Relaxed structures: U2RuC2

Films of U2RuC2 with (001) faces were cut to different thicknesses. Each has the bulk's composition, and bare surfaces. Indices refer to the conventional cell of the ordered crystal (I4/mmm). The in-plane lattice was held at the bulk's, and all atoms relaxed.

U2RuC2 (I4/mmm), spin-polarized, relaxed in PBEsol:
{"group": "I4/mmm", "cell": {"a": 3.397, "c": 12.315}, "sites": [["C", "4e", 0, 0, 0.1728], ["Ru", "2a", 0, 0, 0], ["U", "4e", 0, 0, 0.3563]]}

U2RuC2 (I4/mmm), spin-polarized, relaxed in LDA:
{"group": "I4/mmm", "cell": {"a": 3.38, "c": 12.223}, "sites": [["C", "4e", 0, 0, 0.1731], ["Ru", "2a", 0, 0, 0], ["U", "4e", 0, 0, 0.3569]]}

U2RuC2 (I4/mmm), spin-polarized, relaxed in r2SCAN (doubtful):
{"group": "I4/mmm", "cell": {"a": 3.428, "c": 12.669}, "sites": [["C", "4e", 0, 0, 0.1717], ["Ru", "2a", 0, 0, 0], ["U", "4e", 0, 0, 0.3552]]}

The (001) surface of U2RuC2 (I4/mmm), 6.2 Å film, spin-polarized, relaxed in PBEsol:
5
Lattice="3.3973 0 0 0 3.3973 0 0 0 17.2556" pbc="T T F"
C 1.699 1.699 6.482
U 0 0 6.812
Ru 1.699 1.699 8.628
U 0 0 10.444
C 1.699 1.699 10.773

The (001) surface of U2RuC2 (I4/mmm), 6.2 Å film, spin-polarized, relaxed in LDA:
5
Lattice="3.3805 0 0 0 3.3805 0 0 0 17.2556" pbc="T T F"
C 1.69 1.69 6.503
U 0 0 6.828
Ru 1.69 1.69 8.628
U 0 0 10.427
C 1.69 1.69 10.752

The (001) surface of U2RuC2 (I4/mmm), 6.2 Å film, spin-polarized, relaxed in r2SCAN:
5
Lattice="3.4284 0 0 0 3.4284 0 0 0 17.2556" pbc="T T F"
C 1.714 1.714 6.432
U 0 0 6.773
Ru 1.714 1.714 8.628
U 0 0 10.483
C 1.714 1.714 10.823

The (001) surface of U2RuC2 (I4/mmm), 12.3 Å film, spin-polarized, relaxed in PBEsol:
10
Lattice="3.3973 0 0 0 3.3973 0 0 0 23.413" pbc="T T F"
C 1.699 1.699 6.469
U 0 0 6.8
Ru 1.699 1.699 8.61
U 0 0 10.399
C 1.699 1.699 10.745
C 0 0 12.668
U 1.699 1.699 13.014
Ru 0 0 14.803
U 1.699 1.699 16.613
C 0 0 16.944

The (001) surface of U2RuC2 (I4/mmm), 12.3 Å film, spin-polarized, relaxed in LDA (doubtful):
10
Lattice="3.3805 0 0 0 3.3805 0 0 0 23.413" pbc="T T F"
C 1.69 1.69 6.513
U 0 0 6.845
Ru 1.69 1.69 8.636
U 0 0 10.402
C 1.69 1.69 10.756
C 0 0 12.657
U 1.69 1.69 13.011
Ru 0 0 14.777
U 1.69 1.69 16.568
C 0 0 16.9

The (001) surface of U2RuC2 (I4/mmm), 12.3 Å film, spin-polarized, relaxed in r2SCAN (doubtful):
10
Lattice="3.4284 0 0 0 3.4284 0 0 0 23.413" pbc="T T F"
C 1.714 1.714 6.34
U 0 0 6.679
Ru 1.714 1.714 8.531
U 0 0 10.371
C 1.714 1.714 10.712
C 0 0 12.701
U 1.714 1.714 13.042
Ru 0 0 14.882
U 1.714 1.714 16.734
C 0 0 17.073

The (001) surface of U2RuC2 (I4/mmm), 18.5 Å film, spin-polarized, relaxed in PBEsol:
15
Lattice="3.3973 0 0 0 3.3973 0 0 0 29.5705" pbc="T T F"
C 1.699 1.699 6.468
U 0 0 6.798
Ru 1.699 1.699 8.61
U 0 0 10.392
C 1.699 1.699 10.746
C 0 0 12.66
U 1.699 1.699 13.009
Ru 0 0 14.785
U 1.699 1.699 16.561
C 0 0 16.911
C 1.699 1.699 18.824
U 0 0 19.179
Ru 1.699 1.699 20.961
U 0 0 22.772
C 1.699 1.699 23.102

The (001) surface of U2RuC2 (I4/mmm), 18.5 Å film, spin-polarized, relaxed in LDA (doubtful):
15
Lattice="3.3805 0 0 0 3.3805 0 0 0 29.5705" pbc="T T F"
C 1.69 1.69 6.534
U 0 0 6.867
Ru 1.69 1.69 8.657
U 0 0 10.421
C 1.69 1.69 10.778
C 0 0 12.672
U 1.69 1.69 13.032
Ru 0 0 14.785
U 1.69 1.69 16.539
C 0 0 16.898
C 1.69 1.69 18.792
U 0 0 19.149
Ru 1.69 1.69 20.913
U 0 0 22.704
C 1.69 1.69 23.037

The (001) surface of U2RuC2 (I4/mmm), 18.5 Å film, spin-polarized, relaxed in r2SCAN (doubtful):
15
Lattice="3.4284 0 0 0 3.4284 0 0 0 29.5705" pbc="T T F"
C 1.714 1.714 6.25
U 0 0 6.588
Ru 1.714 1.714 8.441
U 0 0 10.277
C 1.714 1.714 10.624
C 0 0 12.61
U 1.714 1.714 12.948
Ru 0 0 14.785
U 1.714 1.714 16.623
C 0 0 16.961
C 1.714 1.714 18.947
U 0 0 19.293
Ru 1.714 1.714 21.129
U 0 0 22.983
C 1.714 1.714 23.321
